Computed properties of CsO4I (F-43m)

CsO4I was modelled from CsO4Cl (F-43m) by replacing Cl by I.

We optimised the atoms and lattice with plane-wave HSE06 in VASP, keeping the symmetry. For comparison we relaxed it with r2SCAN (VASP), the machine-learned potential SevenNet-l3i5 and r2SCAN-L (VASP).

Computing times, on virtual CPUs of a shared Intel Xeon server
Method | k-points | One run
HSE06 (VASP) | 3×3×3 | not given
r2SCAN (VASP) | 5×5×5 | not given
r2SCAN-L (VASP) | 5×5×5 | not given
rSCAN (Quantum ESPRESSO) | 5×5×5 | 17 min on 2 CPUs
RS-DDH (VASP) | 3×3×3 | not given
HSE06+BSE (VASP) | 6×6×6 | not given
SevenNet-l3i5 | n/a | under 1 s on 1 CPU
One run is the wall time to compute the 6-atom cell from scratch, at fixed geometry with those k-points, plus any analysis of its bands, orbitals and charges, which differs between methods. One run of RS-DDH (VASP) leaves out the run for its permittivity. Semilocal runs correct the energies, forces and stresses of HSE06 (VASP) for a coarse k-mesh, and a single run's time leaves them out. The time of a method with +BSE in its name includes its semilocal bands and screening, but not the run whose gap it borrows.

A machine-learned potential finds that this structure, once disturbed, distorts and gains at least 39 meV per atom. Spin-orbit coupling is left out of the properties listed below, though the crystal holds I. The formation energy's elemental references include the I2 molecule. r2SCAN-L is an orbital-free form of r2SCAN, which takes the density's Laplacian in place of the kinetic energy density. r2SCAN-L typically makes a semiconductor's gap 0.8 eV too narrow. The HSE06 k-mesh is coarse, which can put its gap about 0.05 eV off.

data_CsO4I
_symmetry_space_group_name_H-M 'F-43m'
_symmetry_Int_Tables_number 216
_cell_length_a 8.605
_cell_length_b 8.605
_cell_length_c 8.605
_cell_angle_alpha 90
_cell_angle_beta 90
_cell_angle_gamma 90
loop_
_atom_site_label
_atom_site_fract_x
_atom_site_fract_y
_atom_site_fract_z
O1 0.1182 0.1182 0.3818
I1 0 0 0.5
Cs1 0 0 0

At 0 K, HSE06 finds it unstable, with imaginary vibration at the zone centre (down to 85i cm⁻¹).

Property | HSE06 | r2SCAN | SevenNet-l3i5 | r2SCAN-L
Band gap (eV) | 4.77 | 3.24 | n/a | 2.67
Formation energy (eV/atom) | −0.630 | −0.767 | −0.671 | n/a
Volume per atom (Å³) | 26.55 | 24.92 | 29.00 | 24.44
Harmonic-mean electron mass (m_e) | n/a | 0.652 | n/a | 0.658
Highest TO phonon at Γ (cm⁻¹) | 867 | 854 | 813 | n/a

In HSE06 the gap is direct; the valence edge is mainly O p. The hybrid RS-DDH in the program VASP disagrees on the band gap, giving 7.20 eV. Local-orbital LDA in the program SIESTA disagrees on the harmonic-mean electron mass, giving 0.422 m_e. Excitons were added by the Bethe-Salpeter equation (HSE06+BSE, in VASP), on r2SCAN bands moved rigidly to the gap of HSE06. In tests, such excitons' binding energies lay 10 to 90% above those of published calculations. The ions are held still. In a polar crystal their screening weakens the real binding, at times severalfold if it is well under 1 eV. HSE06's gap is often 1 to 3 eV too narrow in a wide-gap crystal, and about 1 eV in a thin film, which puts the excitons too low by as much, and an index up to 15% too high. In HSE06+BSE, the lowest direct exciton's binding energy is 3.47 eV and the lowest bright exciton's energy is 2.68 eV. The binding energy counts from the smallest direct gap, and that exciton is dark or weak.